Relaxed structures: HfZrSe3Te

Sheets with different numbers of layers were taken from layered HfZrSe3Te, stacked as in the bulk. Each sheet stands free in vacuum, and its atoms and in-plane lattice relaxed.

A sheet of HfZrSe3Te (P21/m), 1 layer, relaxed in PBE+D3(BJ) (VASP):
12
Lattice="3.7761 0 0 0 13.1147 0 0 0 16.5986" pbc="T T F"
Te 2.832 3.789 6.471
Se 0.944 7.14 6.695
Se 2.832 10.398 6.7
Se 0.944 0.532 6.754
Hf 2.832 1.545 8.309
Hf 0.944 5.016 8.289
Zr 2.832 8.232 8.275
Zr 0.944 11.443 8.323
Se 2.832 6.028 9.845
Se 0.944 9.277 9.899
Se 2.832 12.535 9.903
Te 0.944 2.772 10.128

A sheet of HfZrSe3Te (P21/m), 2 layers, relaxed in PBE+D3(BJ) (VASP):
24
Lattice="3.7654 0 0 0 13.082 0 0 0 22.8373" pbc="T T F"
Te 2.824 3.796 6.449
Se 0.941 0.516 6.709
Se 0.941 7.123 6.691
Se 2.824 10.362 6.693
Hf 2.824 1.539 8.263
Hf 0.941 5.005 8.289
Zr 2.824 8.206 8.283
Zr 0.941 11.416 8.311
Se 2.824 6.007 9.86
Se 0.941 9.256 9.897
Se 2.824 12.517 9.888
Te 0.941 2.749 10.078
Te 2.824 10.339 12.759
Se 0.941 0.571 12.949
Se 2.824 3.832 12.941
Se 0.941 7.08 12.977
Zr 2.824 1.672 14.527
Hf 2.824 8.083 14.549
Zr 0.941 4.882 14.555
Hf 0.941 11.549 14.574
Se 0.941 2.726 16.144
Se 2.824 5.964 16.146
Se 2.824 12.572 16.128
Te 0.941 9.292 16.389
